Monoclinic BaCrFeO4 from first principles

The starting structure is that of BaFe2O4 (Cmc21), with the Fe on one of its sites replaced by Cr.

VASP relaxed the atoms and the lattice in PBE+U, with PBE PAW potentials (O, Cr_pv, Fe_pv, Ba_sv_GW), a 520 eV cutoff, Gaussian smearing of 0.05 eV, U = 3.7 eV on Cr d, U = 5.3 eV on Fe d and 3×3×4 k-points along the computed cell's own vectors. r2SCAN was run once at that geometry, with no U, from the same starting spins. Its potential for Cr has the 3p shell in the core. The spins are collinear and spin–orbit coupling is left out, so no moment has an orbital part. An atom's moment is the part within a sphere round it, so the atoms' moments needn't add up to the cell's. In a test, such moments on V to Ni lay typically 0.2 to 0.4 μB from measured ordered moments. In a test, a search of spin orders like the one below ended with antiparallel spins for three in four known antiferromagnets, and with parallel ones for seven in eight ferromagnets.

Computing times, on virtual CPUs of a shared server
Method | k-points | Work | Runs | Total CPU time
PBE+U (VASP) | 3×3×4 | 1 cell of 28 atoms, relaxed | 14 | 19 h
r2SCAN (VASP) | 3×3×4 | 1 cell of 28 atoms, fixed geometry | 1 | 5.4 h
A total includes any relaxation, mostly from another method's geometry, and further runs for band edges, spin states, other properties or references, whose cells and meshes can differ.

The relaxed crystal lies within 0.1 Å of the higher symmetry Cmc21. In a test of crystals so near a higher symmetry, about one in twenty had stopped over 1 meV per atom short of its minimum. The PBE+U formation energy is against the pure elements, each relaxed by the same method but with no U on Cr or Fe. It includes the fitted corrections of Wang et al. (2021) that the Materials Project uses: −0.687 eV for each O, −1.999 eV for each Cr and −2.256 eV for each Fe. In a test on known compounds, such values lay typically 0.05 eV per atom from measured enthalpies, and over 0.18 in one case of ten. It doesn't show whether the crystal is stable against other compounds.

The crystal is monoclinic (Cm). Its 28-atom cell in fractional coordinates:
a, b, c = 10.589, 10.589, 5.495 Å; α, β, γ = 90.21°, 89.79°, 133.08°
O 0.2716 0.7284 0.8739
O 0.7298 0.2702 0.3704
O 0.4476 0.5524 0.7371
O 0.5538 0.4462 0.23
O 0.482 0.0803 0.9137
O 0.5167 0.9195 0.417
O 0.9197 0.518 0.9137
O 0.0805 0.4833 0.417
O 0.3343 0.0777 0.3691
O 0.6648 0.9221 0.869
O 0.9223 0.6657 0.3691
O 0.0779 0.3352 0.869
O 0.1874 0.2589 0.393
O 0.8146 0.7448 0.8945
O 0.7411 0.8126 0.393
O 0.2552 0.1854 0.8945
Cr 0.5039 0.0751 0.2612
Cr 0.4967 0.9249 0.7626
Cr 0.9249 0.4961 0.2612
Cr 0.0751 0.5033 0.7626
Fe 0.3239 0.2331 0.2228
Fe 0.6759 0.7671 0.7239
Fe 0.7669 0.6761 0.2228
Fe 0.2329 0.3241 0.7239
Ba 0.618 0.382 0.7226
Ba 0.3817 0.6183 0.2229
Ba 0.127 0.873 0.7593
Ba 0.8738 0.1262 0.2604

Spin moments in μB, in the same order of atoms:
PBE+U: 0.00 0.00 0.00 0.00 0.02 −0.01 −0.02 0.01 0.10 0.13 −0.10 −0.13 0.00 −0.01 0.00 0.01 2.84 −2.77 −2.84 2.76 4.13 4.10 −4.13 −4.10 0.00 0.00 0.00 0.00
r2SCAN: 0.00 0.00 0.00 0.00 0.03 −0.02 −0.03 0.02 0.14 0.14 −0.14 −0.14 0.01 −0.01 −0.01 0.01 2.68 −2.57 −2.68 2.56 3.86 3.81 −3.86 −3.81 0.00 0.00 0.00 0.00

Property | Method and value
Net spin moment of the 28-atom cell | PBE+U gives 0.00 μB, r2SCAN gives 0.01 μB
Formation energy | PBE+U gives −2.238 eV/atom
Volume | PBE+U gives 16.07 Å³ per atom

In PBE+U the state given has antiparallel spins that cancel, and a gap at the computed k-points. Its spins started with sizes of 4 μB on Cr and 5 μB on Fe. The crystal was first relaxed from a start with parallel spins, and two other patterns of signs were then tried at that geometry. The lower lay 104 meV per atom of Cr or Fe below the first state, so it was relaxed in its turn and is the one given. The first had parallel spins, with a net moment of 32.00 μB for this cell. An order that wasn't tried may lie lower. The relaxation kept the symmetry of the atoms and their starting spins. Any distortions of under 0.02 Å were then averaged out. The crystal started in the space group Cmc21 and ended in Cm. That change may belong to this one state at 0 K, and need not be seen in a sample.